Relaxed structures: CaCu2Si

Films of CaCu2Si with (10-10) faces were cut to different thicknesses. Each has the bulk's composition, and bare surfaces. Indices refer to the conventional cell of the ordered crystal (P63/mmc). The in-plane lattice was held at the bulk's, and all atoms relaxed.

CaCu2Si (P63/mmc), relaxed in r2SCAN+rVV10:
{"group": "P6_3/mmc", "cell": {"a": 4.058, "c": 9.83}, "sites": [["Ca", "2c", "1/3", "2/3", 0.25], ["Cu", "4f", "1/3", "2/3", 0.5445], ["Si", "2a", 0, 0, 0]]}

The (10-10) surface of CaCu2Si (P63/mmc), 3.5 Å film, relaxed in r2SCAN:
8
Lattice="4.0693 0 0 0 9.9009 0 0 0 15.3353" pbc="T T F"
Cu 0 5.361 6.538
Cu 0 9.491 6.538
Ca 0 2.475 6.899
Si 2.035 0 7.668
Si 2.035 4.95 7.668
Ca 0 7.426 8.436
Cu 0 0.41 8.797
Cu 0 4.54 8.797

The (10-10) surface of CaCu2Si (P63/mmc), 3.5 Å film, relaxed in PBEsol:
8
Lattice="4.0489 0 0 0 9.7968 0 0 0 15.3353" pbc="T T F"
Cu 0 5.355 6.552
Cu 0 9.34 6.552
Ca 0 2.449 6.834
Si 2.024 0 7.668
Si 2.024 4.898 7.668
Ca 0 7.348 8.501
Cu 0 0.457 8.783
Cu 0 4.442 8.783

The (10-10) surface of CaCu2Si (P63/mmc), 3.5 Å film, relaxed in r2SCAN+rVV10:
8
Lattice="4.0585 0 0 0 9.8288 0 0 0 15.3353" pbc="T T F"
Cu 0 5.377 6.558
Cu 0 9.367 6.558
Ca 0 2.457 6.825
Si 2.029 0 7.668
Si 2.029 4.914 7.668
Ca 0 7.372 8.51
Cu 0 0.462 8.777
Cu 0 4.452 8.777

The (10-10) surface of CaCu2Si (P63/mmc), 7.0 Å film, relaxed in r2SCAN:
16
Lattice="4.0693 0 0 0 9.9009 0 0 0 18.8382" pbc="T T F"
Ca 0 2.475 6.724
Cu 0 5.347 6.658
Cu 0 9.505 6.658
Si 2.035 0.159 7.585
Si 2.035 4.791 7.585
Ca 0 7.426 8.779
Cu 0 0.47 8.934
Cu 0 4.481 8.934
Cu 2.035 5.42 9.904
Cu 2.035 9.431 9.904
Ca 2.035 2.475 10.059
Si 0 5.11 11.253
Si 0 9.742 11.253
Ca 2.035 7.426 12.114
Cu 2.035 0.396 12.18
Cu 2.035 4.554 12.18

The (10-10) surface of CaCu2Si (P63/mmc), 7.0 Å film, relaxed in PBEsol:
16
Lattice="4.0489 0 0 0 9.7968 0 0 0 18.8382" pbc="T T F"
Ca 0 2.449 6.722
Cu 0 5.314 6.667
Cu 0 9.381 6.667
Si 2.024 0.17 7.592
Si 2.024 4.729 7.592
Ca 0 7.348 8.807
Cu 0 0.482 8.937
Cu 0 4.416 8.937
Cu 2.024 5.381 9.902
Cu 2.024 9.315 9.902
Ca 2.024 2.449 10.031
Si 0 5.068 11.246
Si 0 9.627 11.246
Ca 2.024 7.348 12.117
Cu 2.024 0.416 12.171
Cu 2.024 4.482 12.171

The (10-10) surface of CaCu2Si (P63/mmc), 7.0 Å film, relaxed in r2SCAN+rVV10:
16
Lattice="4.0585 0 0 0 9.8288 0 0 0 18.8382" pbc="T T F"
Ca 0 2.457 6.712
Cu 0 5.334 6.662
Cu 0 9.409 6.662
Si 2.029 0.152 7.588
Si 2.029 4.763 7.588
Ca 0 7.372 8.798
Cu 0 0.471 8.929
Cu 0 4.443 8.929
Cu 2.029 5.386 9.91
Cu 2.029 9.358 9.91
Ca 2.029 2.457 10.041
Si 0 5.066 11.25
Si 0 9.677 11.25
Ca 2.029 7.372 12.126
Cu 2.029 0.42 12.176
Cu 2.029 4.495 12.176

The (10-10) surface of CaCu2Si (P63/mmc), 10.5 Å film, relaxed in r2SCAN:
24
Lattice="4.0693 0 0 0 9.9009 0 0 0 22.3411" pbc="T T F"
Cu 0 5.403 6.616
Cu 0 9.448 6.616
Ca 0 2.475 6.667
Si 2.035 0.136 7.565
Si 2.035 4.815 7.565
Ca 0 7.426 8.792
Cu 0 0.456 8.868
Cu 0 4.494 8.868
Ca 2.035 2.475 10.011
Cu 2.035 5.382 9.966
Cu 2.035 9.47 9.966
Si 0 0 11.171
Si 0 4.95 11.171
Ca 2.035 7.426 12.331
Cu 2.035 0.431 12.375
Cu 2.035 4.519 12.375
Ca 0 2.475 13.549
Cu 0 5.406 13.473
Cu 0 9.445 13.473
Si 2.035 5.086 14.777
Si 2.035 9.765 14.777
Cu 0 0.453 15.725
Cu 0 4.498 15.725
Ca 0 7.426 15.674

The (10-10) surface of CaCu2Si (P63/mmc), 10.5 Å film, relaxed in PBEsol:
24
Lattice="4.0489 0 0 0 9.7968 0 0 0 22.3411" pbc="T T F"
Cu 0 5.395 6.643
Cu 0 9.301 6.643
Ca 0 2.449 6.679
Si 2.024 0.137 7.584
Si 2.024 4.761 7.584
Ca 0 7.348 8.841
Cu 0 0.474 8.875
Cu 0 4.424 8.875
Ca 2.024 2.449 10.014
Cu 2.024 5.338 9.972
Cu 2.024 9.357 9.972
Si 0 0 11.171
Si 0 4.898 11.171
Ca 2.024 7.348 12.328
Cu 2.024 0.44 12.37
Cu 2.024 4.458 12.37
Ca 0 2.449 13.5
Cu 0 5.373 13.466
Cu 0 9.323 13.466
Si 2.024 5.036 14.758
Si 2.024 9.66 14.758
Cu 0 0.496 15.698
Cu 0 4.402 15.698
Ca 0 7.348 15.662

The (10-10) surface of CaCu2Si (P63/mmc), 10.5 Å film, relaxed in r2SCAN+rVV10:
24
Lattice="4.0585 0 0 0 9.8288 0 0 0 22.3411" pbc="T T F"
Cu 0 5.399 6.627
Cu 0 9.344 6.627
Ca 0 2.457 6.662
Si 2.029 0.127 7.572
Si 2.029 4.787 7.572
Ca 0 7.372 8.821
Cu 0 0.46 8.868
Cu 0 4.455 8.868
Ca 2.029 2.457 10.009
Cu 2.029 5.349 9.97
Cu 2.029 9.394 9.97
Si 0 0 11.171
Si 0 4.914 11.171
Ca 2.029 7.372 12.332
Cu 2.029 0.435 12.372
Cu 2.029 4.479 12.372
Ca 0 2.457 13.52
Cu 0 5.374 13.473
Cu 0 9.369 13.473
Si 2.029 5.041 14.769
Si 2.029 9.702 14.769
Cu 0 0.484 15.714
Cu 0 4.43 15.714
Ca 0 7.372 15.68
